Relaxed structures: AuVO2

In AuVO2, the spins of the V atoms were started parallel, alternating in sign from one plane of V to the next, or absent. Indices refer to the conventional cell of the ordered crystal (R-3m). The atoms, the lattice and the sizes of the moments relaxed in each state.

AuVO2 (R-3m), spins ferromagnetic, unstable to distortion according to a learned potential, relaxed in PBE+D3(BJ):
{"group": "R-3m", "cell": {"a": 2.809, "c": 23.503}, "sites": [["Au", "3a", 0, 0, 0], ["O", "6c", 0, 0, 0.1224], ["V", "3b", 0, 0, 0.5]]}

AuVO2 (R-3m), spins alternating (0001) planes, relaxed in PBE+D3(BJ):
{"group": "R-3m", "cell": {"a": 2.808, "c": 23.529}, "sites": [["Au", "3a", 0, 0, 0], ["O", "6c", 0, 0, 0.1224], ["V", "3b", 0, 0, 0.5]]}

AuVO2 (R-3m), no spin, relaxed in PBE+D3(BJ):
{"group": "R-3m", "cell": {"a": 2.781, "c": 23.415}, "sites": [["Au", "3a", 0, 0, 0], ["O", "6c", 0, 0, 0.121], ["V", "3b", 0, 0, 0.5]]}
